Relaxed structures: TiN

Films of TiN with (001) faces were cut to different thicknesses. Each has the bulk's composition, and bare surfaces. The in-plane lattice was held at the bulk's, and all atoms relaxed.

The (001) surface of TiN (Fm-3m), 14.6 Å film, relaxed in LDA (VASP):
14
Lattice="2.9531 0 0 0 2.9531 0 0 0 25.5294" pbc="T T F"
N 1.477 1.477 6.456
Ti 0 0 6.615
N 0 0 8.581
Ti 1.477 1.477 8.61
Ti 0 0 10.67
N 1.477 1.477 10.684
N 0 0 12.765
Ti 1.477 1.477 12.765
N 1.477 1.477 14.845
Ti 0 0 14.859
N 0 0 16.949
Ti 1.477 1.477 16.92
Ti 0 0 18.914
N 1.477 1.477 19.073

The (001) surface of TiN (Fm-3m), 18.8 Å film, relaxed in LDA (VASP):
18
Lattice="2.9531 0 0 0 2.9531 0 0 0 29.7058" pbc="T T F"
N 1.477 1.477 6.459
Ti 0 0 6.626
N 0 0 8.581
Ti 1.477 1.477 8.619
Ti 0 0 10.653
N 1.477 1.477 10.701
N 0 0 12.752
Ti 1.477 1.477 12.793
Ti 0 0 14.853
N 1.477 1.477 14.853
Ti 1.477 1.477 16.913
N 0 0 16.953
N 1.477 1.477 19.005
Ti 0 0 19.052
N 0 0 21.125
Ti 1.477 1.477 21.087
Ti 0 0 23.08
N 1.477 1.477 23.247
